Relaxed structures: V2NbGa2

A uniaxial stress strained V2NbGa2 along [110]. Positive strain is tensile. Indices refer to the conventional cell of the ordered crystal (P4/mbm). The atoms and the rest of the lattice relaxed, so that the only stress is the imposed one.

V2NbGa2 (P4/mbm), relaxed in HSE06:
{"group": "P4/mbm", "cell": {"a": 6.744, "c": 3.246}, "sites": [["Ga", "4h", 0.1266, 0.3734, 0.5], ["Nb", "2b", 0, 0, 0.5], ["V", "4g", 0.1748, 0.6748, 0]]}

V2NbGa2 (P4/mbm), -0.8% uniaxial strain along [110], relaxed in r2SCAN:
{"group": "Cmmm", "cell": {"a": 9.514, "b": 9.612, "c": 3.245}, "sites": [["Ga", "4h", 0.1265, 0, 0.5], ["Ga", "4j", 0, 0.3739, 0.5], ["Nb", "4f", 0.25, 0.25, 0.5], ["V", "4g", 0.1743, 0.5, 0], ["V", "4i", 0, 0.1752, 0]]}

V2NbGa2 (P4/mbm), -0.8% uniaxial strain along [110], relaxed in PBEsol:
{"group": "Cmmm", "cell": {"a": 9.473, "b": 9.571, "c": 3.214}, "sites": [["Ga", "4h", 0.1269, 0, 0.5], ["Ga", "4j", 0, 0.3735, 0.5], ["Nb", "4f", 0.25, 0.25, 0.5], ["V", "4g", 0.1738, 0.5, 0], ["V", "4i", 0, 0.1748, 0]]}

V2NbGa2 (P4/mbm), -0.8% uniaxial strain along [110], relaxed in HSE06:
{"group": "Cmmm", "cell": {"a": 9.462, "b": 9.562, "c": 3.254}, "sites": [["Ga", "4h", 0.1269, 0, 0.5], ["Ga", "4j", 0, 0.3736, 0.5], ["Nb", "4f", 0.25, 0.25, 0.5], ["V", "4g", 0.1742, 0.5, 0], ["V", "4i", 0, 0.1752, 0]]}

V2NbGa2 (P4/mbm), -1.6% uniaxial strain along [110], relaxed in r2SCAN:
{"group": "Cmmm", "cell": {"a": 9.438, "b": 9.635, "c": 3.252}, "sites": [["Ga", "4h", 0.1268, 0, 0.5], ["Ga", "4j", 0, 0.3741, 0.5], ["Nb", "4f", 0.25, 0.25, 0.5], ["V", "4g", 0.1737, 0.5, 0], ["V", "4i", 0, 0.1757, 0]]}

V2NbGa2 (P4/mbm), -1.6% uniaxial strain along [110], relaxed in PBEsol:
{"group": "Cmmm", "cell": {"a": 9.397, "b": 9.594, "c": 3.222}, "sites": [["Ga", "4h", 0.1272, 0, 0.5], ["Ga", "4j", 0, 0.3737, 0.5], ["Nb", "4f", 0.25, 0.25, 0.5], ["V", "4g", 0.1733, 0.5, 0], ["V", "4i", 0, 0.1753, 0]]}

V2NbGa2 (P4/mbm), -1.6% uniaxial strain along [110], relaxed in HSE06:
{"group": "Cmmm", "cell": {"a": 9.386, "b": 9.586, "c": 3.262}, "sites": [["Ga", "4h", 0.1273, 0, 0.5], ["Ga", "4j", 0, 0.3739, 0.5], ["Nb", "4f", 0.25, 0.25, 0.5], ["V", "4g", 0.1736, 0.5, 0], ["V", "4i", 0, 0.1757, 0]]}

V2NbGa2 (P4/mbm), -2.4% uniaxial strain along [110], relaxed in r2SCAN:
{"group": "Cmmm", "cell": {"a": 9.361, "b": 9.659, "c": 3.261}, "sites": [["Ga", "4h", 0.1272, 0, 0.5], ["Ga", "4j", 0, 0.3743, 0.5], ["Nb", "4f", 0.25, 0.25, 0.5], ["V", "4g", 0.1732, 0.5, 0], ["V", "4i", 0, 0.1761, 0]]}

V2NbGa2 (P4/mbm), -2.4% uniaxial strain along [110], relaxed in PBEsol:
{"group": "Cmmm", "cell": {"a": 9.32, "b": 9.618, "c": 3.23}, "sites": [["Ga", "4h", 0.1275, 0, 0.5], ["Ga", "4j", 0, 0.3739, 0.5], ["Nb", "4f", 0.25, 0.25, 0.5], ["V", "4g", 0.1728, 0.5, 0], ["V", "4i", 0, 0.1758, 0]]}

V2NbGa2 (P4/mbm), -2.4% uniaxial strain along [110], relaxed in HSE06:
{"group": "Cmmm", "cell": {"a": 9.309, "b": 9.61, "c": 3.271}, "sites": [["Ga", "4h", 0.1276, 0, 0.5], ["Ga", "4j", 0, 0.3741, 0.5], ["Nb", "4f", 0.25, 0.25, 0.5], ["V", "4g", 0.173, 0.5, 0], ["V", "4i", 0, 0.1762, 0]]}

V2NbGa2 (P4/mbm), -2.4% uniaxial strain along [110], other dimensions held, relaxed in r2SCAN:
{"group": "Cmmm", "cell": {"a": 9.361, "b": 9.591, "c": 3.237}, "sites": [["Ga", "4h", 0.1269, 0, 0.5], ["Ga", "4j", 0, 0.3742, 0.5], ["Nb", "4f", 0.25, 0.25, 0.5], ["V", "4g", 0.1735, 0.5, 0], ["V", "4i", 0, 0.1757, 0]]}

V2NbGa2 (P4/mbm), -2.4% uniaxial strain along [110], other dimensions held, relaxed in PBEsol:
{"group": "Cmmm", "cell": {"a": 9.32, "b": 9.549, "c": 3.206}, "sites": [["Ga", "4h", 0.1273, 0, 0.5], ["Ga", "4j", 0, 0.3738, 0.5], ["Nb", "4f", 0.25, 0.25, 0.5], ["V", "4g", 0.1731, 0.5, 0], ["V", "4i", 0, 0.1754, 0]]}

V2NbGa2 (P4/mbm), -2.4% uniaxial strain along [110], other dimensions held, relaxed in HSE06:
{"group": "Cmmm", "cell": {"a": 9.309, "b": 9.538, "c": 3.246}, "sites": [["Ga", "4h", 0.1273, 0, 0.5], ["Ga", "4j", 0, 0.374, 0.5], ["Nb", "4f", 0.25, 0.25, 0.5], ["V", "4g", 0.1734, 0.5, 0], ["V", "4i", 0, 0.1758, 0]]}
